Relaxed structures: Fe8RuSi15

A second Ru atom was put on Si sites at different distances from the first, in Ru-doped FeSi2. All runs used one cell of 24 atoms, in which the atoms and the lattice relaxed.

Fe8RuSi15 (I4mm), relaxed in r2SCAN:
{"group": "I4mm", "cell": {"a": 7.56, "c": 10.374}, "sites": [["Fe", "8d", 0, 0.2509, 0.493], ["Fe", "8d", 0, 0.2531, 0.0111], ["Ru", "2a", 0, 0, 0.8479], ["Si", "2a", 0, 0, 0.1365], ["Si", "2a", 0, 0, 0.363], ["Si", "2a", 0, 0, 0.6292], ["Si", "4b", 0, 0.5, 0.1375], ["Si", "4b", 0, 0.5, 0.3673], ["Si", "8c", 0.238, 0.238, 0.8634], ["Si", "8c", 0.2466, 0.2466, 0.6359]]}

Fe8RuSi15 (I4mm), relaxed in PBEsol:
{"group": "I4mm", "cell": {"a": 7.535, "c": 10.393}, "sites": [["Fe", "8d", 0, 0.2513, 0.4925], ["Fe", "8d", 0, 0.2523, 0.0115], ["Ru", "2a", 0, 0, 0.8477], ["Si", "2a", 0, 0, 0.1371], ["Si", "2a", 0, 0, 0.3623], ["Si", "2a", 0, 0, 0.6287], ["Si", "4b", 0, 0.5, 0.138], ["Si", "4b", 0, 0.5, 0.3665], ["Si", "8c", 0.2377, 0.2377, 0.8633], ["Si", "8c", 0.2464, 0.2464, 0.6365]]}

Fe4RuSi7 (I4/mmm), close pair, relaxed in r2SCAN:
{"group": "I4/mmm", "cell": {"a": 7.57, "c": 10.449}, "sites": [["Fe", "16n", 0, 0.2522, 0.2631], ["Ru", "4e", 0, 0, 0.1019], ["Si", "4e", 0, 0, 0.3883], ["Si", "8g", 0, 0.5, 0.1146], ["Si", "16m", 0.242, 0.242, 0.1144]]}

Fe4RuSi7 (I4/mmm), close pair, relaxed in PBEsol:
{"group": "I4/mmm", "cell": {"a": 7.542, "c": 10.465}, "sites": [["Fe", "16n", 0, 0.252, 0.2634], ["Ru", "4e", 0, 0, 0.1028], ["Si", "4e", 0, 0, 0.3888], ["Si", "8g", 0, 0.5, 0.1139], ["Si", "16m", 0.2415, 0.2415, 0.1139]]}

Fe4RuSi7 (I4/mmm), middle pair, spin-polarized, relaxed in r2SCAN:
{"group": "I4/mmm", "cell": {"a": 7.547, "c": 10.539}, "sites": [["Fe", "8i", 0, 0.2554, 0], ["Fe", "8j", 0, 0.2531, 0.5], ["Ru", "4e", 0, 0, 0.1563], ["Si", "4e", 0, 0, 0.374], ["Si", "8g", 0, 0.5, 0.1358], ["Si", "16m", 0.2427, 0.2427, 0.136]]}

Fe4RuSi7 (I4/mmm), middle pair, spin-polarized, relaxed in PBEsol:
{"group": "I4/mmm", "cell": {"a": 7.497, "c": 10.57}, "sites": [["Fe", "8i", 0, 0.2549, 0], ["Fe", "8j", 0, 0.2535, 0.5], ["Ru", "4e", 0, 0, 0.1557], ["Si", "4e", 0, 0, 0.3729], ["Si", "8g", 0, 0.5, 0.1365], ["Si", "16m", 0.2421, 0.2421, 0.1366]]}

Fe4RuSi7 (Amm2), far pair, relaxed in r2SCAN:
{"group": "Amm2", "cell": {"a": 3.764, "b": 7.514, "c": 10.531}, "sites": [["Fe", "2b", 0.5, 0, 0.2636], ["Fe", "2b", 0.5, 0, 0.7323], ["Fe", "4d", 0, 0.2495, 0.2442], ["Ru", "2a", 0, 0, 0.9022], ["Si", "2a", 0, 0, 0.121], ["Si", "2a", 0, 0, 0.3853], ["Si", "2a", 0, 0, 0.6115], ["Si", "4e", 0.5, 0.2284, 0.8848], ["Si", "4e", 0.5, 0.2405, 0.1131]]}

Fe4RuSi7 (Amm2), far pair, relaxed in PBEsol:
{"group": "Amm2", "cell": {"a": 3.751, "b": 7.478, "c": 10.562}, "sites": [["Fe", "2b", 0.5, 0, 0.2332], ["Fe", "2b", 0.5, 0, 0.7642], ["Fe", "4d", 0, 0.2499, 0.7437], ["Ru", "2a", 0, 0, 0.4017], ["Si", "2a", 0, 0, 0.1111], ["Si", "2a", 0, 0, 0.62], ["Si", "2a", 0, 0, 0.8861], ["Si", "4e", 0.5, 0.2284, 0.3855], ["Si", "4e", 0.5, 0.241, 0.6126]]}
